Magnetic moments of TmLa6VNi2 (P4/mbm)

The starting structure is that of La7Ni2Zn (P4/mbm), with the La on one of its sites replaced by Tm, and Zn replaced by V.

VASP relaxed the atoms and the lattice in PBE, with PBE PAW potentials (V_pv, Ni_pv, La, Tm_3), a 520 eV cutoff, Gaussian smearing of 0.1 eV and 2×2×7 k-points along the computed cell's own vectors. The spins are collinear and spin–orbit coupling is left out, so no moment has an orbital part. An atom's moment is the part within a sphere round it, so the atoms' moments needn't add up to the cell's. In a test, such moments on V to Ni lay typically 0.2 to 0.4 μB from measured ordered moments. In a test, a search of spin orders like the one below ended with antiparallel spins for three in four known antiferromagnets, and with parallel ones for seven in eight ferromagnets.

Computing times, on virtual CPUs of a shared server
Method | k-points | Work | Runs | Total CPU time
PBE (VASP) | 2×2×7 | 1 cell of 20 atoms, relaxed | 4 | 15 h
A total includes any relaxation, mostly from another method's geometry, and further runs for band edges, spin states, other properties or references, whose cells and meshes can differ.

The 4f electrons of Tm are frozen in the core, as in Tm³⁺, so no computed moment includes theirs. By Hund's rules the free ion has 7 μB, from spin and orbit together, and a crystal's field can lower that. The PBE formation energy is against the pure elements, each relaxed by the same method, and has no fitted corrections. In a test on known compounds, such values lay typically 0.05 eV per atom from measured enthalpies, and over 0.18 in one case of ten. It doesn't show whether the crystal is stable against other compounds.

Net spin moment of the 20-atom cell, without the 4f electrons of Tm: PBE gives 5.39 μB
Formation energy: PBE gives −0.065 eV/atom
Volume: PBE gives 28.27 Å³ per atom

In PBE the state given has parallel spins, and no gap or one of under 0.1 eV. Its spins started with sizes of 2.5 μB on V and 1.5 μB on Ni. The crystal was first relaxed from a start with parallel spins, and one other pattern of signs was then tried at that geometry. The first state is the one given. The other had antiparallel spins that cancel, and lay 4 meV per atom of V above it. So small a difference leaves the true order open. The relaxation kept the symmetry of the atoms and their starting spins. Any distortions of under 0.02 Å were then averaged out.

The crystal is tetragonal, P4/mbm (No. 127), with a = 12.278 Å, c = 3.750 Å. These and the sites are of the conventional cell, and the computed one has 20 atoms.

Element | Site | Position | Spin moment in PBE, without the 4f electrons of Tm (μB)
V | 2a | 0, 0, 0 | 2.42
Ni | 4g | 0.3767, 0.1233, 0 | 0.02
La | 4g | 0.1771, 0.3229, 0 | −0.05
La | 8j | 0.2081, 0.0620, 1/2 | 0.01
Tm | 2c | 0, 1/2, 1/2 | −0.07